Crystal record: Mn2FePtNi8 (Cm)

The starting structure is that of MnNi3 (Pm-3m), with 1/3 of the Mn replaced by Fe and 1/9 of the Ni replaced by Pt in one ordered arrangement.

We optimised the atoms and lattice with plane-wave PBEsol, keeping the symmetry. We then ran the hybrid HSE06 on the result. For comparison we relaxed it with the machine-learned potential PET-OMat-S.

Computing times, on virtual CPUs of a shared AMD EPYC server
Method | k-points | One run
PBEsol | 8×8×6 | 4.4 min on 2 CPUs
r2SCAN | 8×8×6 | 3.5 min on 2 CPUs
HSE06 | 8×8×6 | 5.6 min on 16 CPUs
HISS | 8×8×6 | 4.9 min on 16 CPUs
PET-OMat-S | n/a | under 1 s on 1 CPU
PBEsol+DMFT (w2dynamics) | 8×8×6 | not given
One run is the wall time to compute the 12-atom cell from scratch, at fixed geometry with those k-points, plus any analysis of its bands, orbitals and charges, which differs between methods. DMFT's k-points and times are for primitive cells, which can have fewer atoms, and one run covers its bands and all the iterations of its loop.

The formation energy's elemental references include antiferromagnetic fcc Mn. HSE06 tends to make a metal's bands too wide and its moments too large, so a GGA is often nearer to measurement. The density of states is a broadened average over interpolated bands, and can be 20% or more from the value at the Fermi level itself. The spins were started parallel, and another order may lie lower.

The crystal is monoclinic (Cm). Its primitive cell in extended XYZ format, in Å:
12
Lattice="-0.0011 -2.5155 4.3556 -0.0011 2.5155 4.3556 -6.1468 0 -0.0001" pbc="T T T"
Mn -4.134 0 2.937
Mn -2.057 0 5.804
Fe -6.101 0 8.673
Ni -6.117 1.239 6.544
Ni -4.144 1.249 5.074
Ni -0.007 0 4.359
Ni -4.144 -1.249 5.074
Ni -2.037 -1.263 3.628
Ni -4.104 0 7.265
Ni -2.037 1.263 3.628
Ni -6.117 -1.239 6.544
Pt -2.042 0 1.446

Property | Method and value
Formation energy (eV/atom) | PBEsol gives −0.116, PET-OMat-S gives −0.146
Spin moment per atom (μB) | PBEsol gives 1.20, HSE06 gives 1.43
Volume per atom (Å³) | PBEsol gives 11.22, PET-OMat-S gives 11.68
Bulk modulus (GPa) | PBEsol gives 214, PET-OMat-S gives 182
Density of states within 0.4 eV of E_F (states/eV per atom) | PBEsol gives 0.90, HSE06 gives 0.20

It has no band gap in PBEsol, and the states at the Fermi level are mainly Ni d. It has none in HSE06 or HISS either. Dynamical mean-field theory (PBEsol+DMFT in w2dynamics; U = 6.6 eV and J = 0.82 eV on Fe d; U = 6 eV and J = 0.76 eV on Mn d; U = 8.5 eV and J = 0.93 eV on Ni d) describes the paramagnet at 600 K. Such results depend on U and J. The paramagnet is a bad metal, in which d electrons of Mn and Fe scatter too strongly to form quasiparticles, so it has no mass enhancement. It has unscreened d moments of up to 3.5 μB.

At 0 K, PBEsol finds no imaginary vibration at the zone centre.